Relaxed structures: MnIr8

In MnIr8, every Mn atom was replaced by Fe or Re. Each began in the structure of MnIr8, and the atoms and the lattice relaxed within its symmetry.

MnIr8 (I4/mmm), spin-polarized, relaxed in HSE06:
{"group": "I4/mmm", "cell": {"a": 8.125, "c": 3.825}, "sites": [["Ir", "8h", 0.167, 0.167, 0.5], ["Ir", "8i", 0, 0.3342, 0], ["Mn", "2a", 0, 0, 0]]}

ReIr8 (I4/mmm), relaxed in PBEsol:
{"group": "I4/mmm", "cell": {"a": 8.134, "c": 3.831}, "sites": [["Ir", "8h", 0.1629, 0.1629, 0.5], ["Ir", "8i", 0, 0.3308, 0], ["Re", "2a", 0, 0, 0]]}

ReIr8 (I4/mmm), relaxed in HSE06:
{"group": "I4/mmm", "cell": {"a": 8.124, "c": 3.825}, "sites": [["Ir", "8h", 0.1621, 0.1621, 0.5], ["Ir", "8i", 0, 0.3305, 0], ["Re", "2a", 0, 0, 0]]}

ReIr8 (I4/mmm), relaxed in HSE12:
{"group": "I4/mmm", "cell": {"a": 8.112, "c": 3.819}, "sites": [["Ir", "8h", 0.1618, 0.1618, 0.5], ["Ir", "8i", 0, 0.3305, 0], ["Re", "2a", 0, 0, 0]]}
